Relaxed structures: V3MnO8

One point defect at a time was put into V3MnO8: O vacancy (site 1 of 4); V vacancy (site 2 of 2). The perfect cell has 24 atoms. Its lattice was held, and the atoms relaxed.

V3MnO8 (C2), spin-polarized, not the ground state, relaxed in PBEsol:
{"group": "C2", "cell": {"a": 8.143, "b": 8.143, "c": 8.287, "beta": 90.0}, "sites": [["Mn", "2b", 0, 0.0081, 0.5], ["O", "4c", 0.1242, 0.6305, 0.1184], ["O", "4c", 0.1244, 0.3819, 0.8819], ["O", "4c", 0.1296, 0.877, 0.3587], ["O", "4c", 0.133, 0.1394, 0.638], ["V", "2a", 0, 0.5063, 0], ["V", "4c", 0.2491, 0.7572, 0.245]]}

V3MnO8 (C2), spin-polarized, not the ground state, relaxed in r2SCAN (doubtful):
{"group": "C2", "cell": {"a": 8.225, "b": 8.226, "c": 8.292, "beta": 90.0}, "sites": [["Mn", "2a", 0, 0.0682, 0], ["O", "4c", 0.1253, 0.4451, 0.3833], ["O", "4c", 0.1253, 0.6957, 0.6166], ["O", "4c", 0.1304, 0.2007, 0.1464], ["O", "4c", 0.1351, 0.9353, 0.8582], ["V", "2b", 0, 0.5704, 0.5], ["V", "4c", 0.2488, 0.3191, 0.2582]]}

A neutral O vacancy (site 1 of 4) in V3MnO8 (C2), 24-atom cell, spin-polarized, not the ground state, relaxed in PBEsol:
23
Lattice="-5.7874 5.7281 -0.0021 5.728 5.7873 0.0289 5.7797 0.0488 -8.2718" pbc="T T T"
Mn 5.325 5.674 -8.238
Mn 11.082 5.88 -8.222
O 5.311 7.261 -7.121
O 5.298 10.014 -7.117
O 5.672 1.504 -6.923
O 5.66 4.259 -6.918
V 5.302 8.636 -6.168
V 5.558 2.879 -5.986
O 3.751 8.627 -5.229
O 1.075 2.855 -5.146
O 4.067 2.871 -4.994
V 2.309 8.617 -4.247
V 2.515 2.86 -4.143
O 2.194 7.166 -3.318
O 2.178 10.063 -3.312
O 2.506 1.426 -3.141
O 2.491 4.29 -3.135
V -3.34 5.658 -2.159
V 2.418 5.78 -2.144
O -1.949 5.506 -1.224
O -4.686 5.708 -1.181
O 1.071 5.713 -1.166
O 3.806 5.942 -1.207

A neutral O vacancy (site 1 of 4) in V3MnO8 (C2), 24-atom cell, spin-polarized, not the ground state, relaxed in r2SCAN:
23
Lattice="-5.8467 5.7867 -0.0021 5.786 5.8459 0.029 5.8385 0.049 -8.2762" pbc="T T T"
Mn 5.366 5.744 -8.25
Mn 11.18 5.927 -8.235
O 5.379 7.365 -7.109
O 5.365 10.093 -7.098
O 5.712 1.535 -6.923
O 5.698 4.293 -6.91
V 5.363 8.726 -6.151
V 5.571 2.909 -5.998
O 3.868 8.713 -5.199
O 1.083 2.883 -5.132
O 4.112 2.899 -4.963
V 2.383 8.705 -4.201
V 2.536 2.887 -4.15
O 2.235 7.196 -3.33
O 2.218 10.207 -3.321
O 2.533 1.435 -3.145
O 2.516 4.336 -3.14
V -3.384 5.733 -2.18
V 2.431 5.82 -2.167
O -2.01 5.571 -1.244
O -4.731 5.77 -1.215
O 1.086 5.762 -1.201
O 3.805 5.99 -1.23

A neutral V vacancy (site 2 of 2) in V3MnO8 (C2), 24-atom cell, spin-polarized, not the ground state, relaxed in PBEsol:
23
Lattice="-5.7874 5.7281 -0.0021 5.728 5.7873 0.0289 5.7797 0.0488 -8.2718" pbc="T T T"
Mn 5.533 5.758 -8.189
Mn 11.05 5.79 -8.148
O 5.574 4.159 -7.324
O 5.008 9.928 -7.284
O 4.99 1.43 -7.124
O 5.593 7.208 -7.11
V 5.29 2.871 -6.257
V 5.282 8.631 -6.228
O 0.95 3.223 -5.259
O 3.883 3.253 -5.284
O 0.916 8.362 -5.248
O 3.855 8.381 -5.237
V 2.424 3.066 -4.274
V 2.382 8.46 -4.239
O 2.443 1.639 -3.61
O 2.369 9.822 -3.449
O 2.398 7.111 -3.066
O 2.441 4.302 -2.986
V 2.541 5.739 -2
O 4.032 5.786 -1.179
O 1.303 5.749 -0.832
O -1.591 5.759 -0.73
O -4.745 5.67 -0.376
